Relaxed structures: TiSnPt2S8

In TiSnPt2S8, one Pt atom in 4 (site 1 of 2) was replaced by Nb or Rh. All runs used one cell of 24 atoms, in which the atoms and the lattice relaxed.

TiSnPt2S8 (P2/m), relaxed in rVV10 (our DFT code):
{"group": "P2/m", "cell": {"a": 6.315, "b": 3.61, "c": 10.759, "beta": 90.52}, "sites": [["Pt", "1a", 0, 0, 0], ["Pt", "1e", 0.5, 0.5, 0], ["S", "2m", 0.3307, 0, 0.885], ["S", "2m", 0.3492, 0, 0.3684], ["S", "2n", 0.1695, 0.5, 0.1155], ["S", "2n", 0.1833, 0.5, 0.6356], ["Sn", "1c", 0, 0, 0.5], ["Ti", "1h", 0.5, 0.5, 0.5]]}

TiSnPt2S8 (P2/m), relaxed in rev-vdW-DF2 (CP2K):
{"group": "P2/m", "cell": {"a": 6.266, "b": 3.581, "c": 10.655, "beta": 90.34}, "sites": [["Pt", "1a", 0, 0, 0], ["Pt", "1e", 0.5, 0.5, 0], ["S", "2m", 0.3312, 0, 0.8849], ["S", "2m", 0.3516, 0, 0.3666], ["S", "2n", 0.1689, 0.5, 0.1158], ["S", "2n", 0.1852, 0.5, 0.6378], ["Sn", "1c", 0, 0, 0.5], ["Ti", "1h", 0.5, 0.5, 0.5]]}

Nb substituting for Pt (site 1 of 2) in TiSnPt2S8 (P2/m), 1 in 4, relaxed in r2SCAN+rVV10 (our DFT code):
24
Lattice="-0.03 -7.0132 0.0497 6.1582 -3.4805 0.0541 0.0598 3.4253 11.2962" pbc="T T T"
Nb 0.162 -0.292 0.062
S 4.046 -6.932 1.287
S 0.971 -5.203 1.257
S 4.065 -3.439 1.258
S 1.087 -1.862 1.538
S 5.09 -1.795 4.238
S 2.194 -0.071 4.235
S 5.071 -5.326 4.266
S 2.154 -3.583 4.308
Sn 0.051 -0.07 5.613
Ti 3.1 -5.204 5.744
Ti 3.108 -1.733 5.691
Sn 6.158 -7.056 5.765
S 4.07 -3.551 7.106
S 1.117 -1.794 7.135
S 4.018 -7.064 7.174
S 1.104 -5.324 7.156
S 2.103 -3.53 9.97
S 5.108 -1.81 9.977
S 2.05 -0.007 10.064
S 5.117 -5.258 10.158
Pt 3.081 -1.766 11.292
Pt 3.061 -5.27 11.367
Pt 6.164 -3.492 11.37

Nb substituting for Pt (site 1 of 2) in TiSnPt2S8 (P2/m), 1 in 4, relaxed in rVV10 (our DFT code):
24
Lattice="-0.0308 -7.1339 0.0279 6.2731 -3.54 0.0488 0.072 3.5182 11.1222" pbc="T T T"
Nb 0.171 -0.312 0.053
S 4.123 -7.058 1.293
S 0.98 -5.306 1.264
S 4.153 -3.499 1.272
S 1.095 -1.88 1.56
S 5.135 -5.403 4.139
S 5.164 -1.803 4.12
S 2.254 -0.059 4.109
S 2.216 -3.639 4.206
Ti 3.151 -1.735 5.546
Sn 0.062 -0.061 5.498
Sn 6.272 -7.157 5.672
Ti 3.189 -5.244 5.688
S 4.146 -3.588 7.026
S 4.074 -7.177 7.074
S 1.154 -5.408 7.062
S 1.167 -1.799 7.057
S 2.143 -3.551 9.76
S 5.218 -1.795 9.771
S 5.231 -5.325 9.943
S 2.102 0.025 9.864
Pt 3.15 -1.763 11.115
Pt 3.132 -5.329 11.169
Pt 6.29 -3.521 11.179

Nb substituting for Pt (site 1 of 2) in TiSnPt2S8 (P2/m), 1 in 4, relaxed in rev-vdW-DF2 (CP2K):
24
Lattice="-0.0303 -7.0687 0.0441 6.214 -3.508 0.049 0.0573 3.4596 11.0306" pbc="T T T"
Nb 0.175 -0.311 0.046
Pt 3.021 -8.757 0.067
Pt 6.158 -6.962 0.07
S 4.082 -6.982 1.298
S 0.975 -5.246 1.274
S 4.11 -3.461 1.272
S 1.093 -1.87 1.559
S 5.07 -5.374 4.09
S 5.092 -1.794 4.064
S 2.253 -0.074 4.066
S 2.19 -3.617 4.167
Sn 0.065 -0.069 5.433
Ti 3.127 -1.763 5.54
Ti 3.137 -5.23 5.623
Sn 6.198 -7.106 5.654
S 1.15 -5.374 7.042
S 4.099 -3.576 6.978
S 1.161 -1.79 7.029
S 4.011 -7.122 7.059
S 2.121 -3.542 9.68
S 5.144 -1.814 9.684
S 2.062 0.004 9.788
S 5.167 -5.304 9.877
Pt 3.104 -1.768 11.03

Rh substituting for Pt (site 1 of 2) in TiSnPt2S8 (P2/m), 1 in 4, relaxed in r2SCAN+rVV10 (our DFT code):
{"group": "C2/m", "cell": {"a": 12.395, "b": 7.086, "c": 12.338, "beta": 119.72}, "sites": [["Pt", "2b", 0, 0.5, 0], ["Pt", "4e", 0.25, 0.25, 0], ["Rh", "2a", 0, 0, 0], ["S", "4i", 0.011, 0, 0.3688], ["S", "4i", 0.0113, 0.5, 0.3691], ["S", "4i", 0.2207, 0, 0.1128], ["S", "4i", 0.2217, 0.5, 0.1123], ["S", "8j", 0.0275, 0.2481, 0.8867], ["S", "8j", 0.2269, 0.25, 0.6343], ["Sn", "4i", 0.2498, 0, 0.4998], ["Ti", "4h", 0, 0.2506, 0.5]]}

Rh substituting for Pt (site 1 of 2) in TiSnPt2S8 (P2/m), 1 in 4, relaxed in rVV10 (our DFT code):
{"group": "C2/m", "cell": {"a": 12.634, "b": 7.214, "c": 12.289, "beta": 120.35}, "sites": [["Pt", "2b", 0, 0.5, 0], ["Pt", "4e", 0.25, 0.25, 0], ["Rh", "2a", 0, 0, 0], ["S", "4i", 0.0075, 0, 0.3658], ["S", "4i", 0.01, 0.5, 0.3674], ["S", "4i", 0.2214, 0, 0.1155], ["S", "4i", 0.2227, 0.5, 0.115], ["S", "8j", 0.0263, 0.2477, 0.8839], ["S", "8j", 0.2266, 0.2493, 0.6375], ["Sn", "4i", 0.2473, 0, 0.4975], ["Ti", "4h", 0, 0.2528, 0.5]]}

Rh substituting for Pt (site 1 of 2) in TiSnPt2S8 (P2/m), 1 in 4, relaxed in rev-vdW-DF2 (CP2K):
{"group": "C2/m", "cell": {"a": 12.527, "b": 7.161, "c": 12.178, "beta": 120.43}, "sites": [["Pt", "2b", 0, 0.5, 0], ["Pt", "4e", 0.25, 0.25, 0], ["Rh", "2a", 0, 0, 0], ["S", "4i", 0.0054, 0, 0.364], ["S", "4i", 0.0083, 0.5, 0.3657], ["S", "4i", 0.2217, 0, 0.1159], ["S", "4i", 0.223, 0.5, 0.1154], ["S", "8j", 0.0259, 0.2479, 0.8833], ["S", "8j", 0.2266, 0.2494, 0.6398], ["Sn", "4i", 0.2471, 0, 0.4973], ["Ti", "4h", 0, 0.253, 0.5]]}
